Relaxed structures: HfZrCl8

Biaxial strain was applied to HfZrCl8 in the (001) plane. Positive strain is tensile. Indices refer to the conventional cell of the ordered crystal (P2). The atoms and the rest of the lattice relaxed, so that the only stress is the imposed one.

HfZrCl8 (P2), +0.5% biaxial strain in the (001) plane, relaxed in PBE+D3(BJ) (VASP):
{"group": "P2", "cell": {"a": 6.224, "b": 7.431, "c": 6.313, "beta": 108.83}, "sites": [["Cl", "2e", 0.2307, 0.6376, 0.2534], ["Cl", "2e", 0.2449, 0.1068, 0.2289], ["Cl", "2e", 0.2512, 0.8908, 0.7717], ["Cl", "2e", 0.2693, 0.3638, 0.7414], ["Hf", "1a", 0, 0.8372, 0], ["Zr", "1c", 0.5, 0.1649, 0]]}

HfZrCl8 (P2), +1% biaxial strain in the (001) plane, relaxed in PBE+D3(BJ) (VASP):
{"group": "P2", "cell": {"a": 6.255, "b": 7.468, "c": 6.309, "beta": 109.02}, "sites": [["Cl", "2e", 0.2299, 0.6392, 0.2538], ["Cl", "2e", 0.2458, 0.1064, 0.2287], ["Cl", "2e", 0.2501, 0.8912, 0.7718], ["Cl", "2e", 0.2703, 0.3621, 0.7411], ["Hf", "1a", 0, 0.8383, 0], ["Zr", "1c", 0.5, 0.1637, 0]]}

HfZrCl8 (P2), +1.5% biaxial strain in the (001) plane, relaxed in PBE+D3(BJ) (VASP):
{"group": "P2", "cell": {"a": 6.286, "b": 7.505, "c": 6.305, "beta": 109.21}, "sites": [["Cl", "2e", 0.2291, 0.6409, 0.2542], ["Cl", "2e", 0.2466, 0.106, 0.2285], ["Cl", "2e", 0.2491, 0.8916, 0.772], ["Cl", "2e", 0.2714, 0.3605, 0.7407], ["Hf", "1a", 0, 0.8394, 0], ["Zr", "1c", 0.5, 0.1624, 0]]}

HfZrCl8 (P2), +1.5% biaxial strain in the (001) plane, other dimensions held, relaxed in PBE+D3(BJ) (VASP):
{"group": "P2", "cell": {"a": 6.286, "b": 7.505, "c": 6.328, "beta": 108.89}, "sites": [["Cl", "2e", 0.2275, 0.6411, 0.2532], ["Cl", "2e", 0.2454, 0.106, 0.2274], ["Cl", "2e", 0.2503, 0.8917, 0.773], ["Cl", "2e", 0.2729, 0.3603, 0.7417], ["Hf", "1a", 0, 0.8394, 0], ["Zr", "1c", 0.5, 0.1625, 0]]}
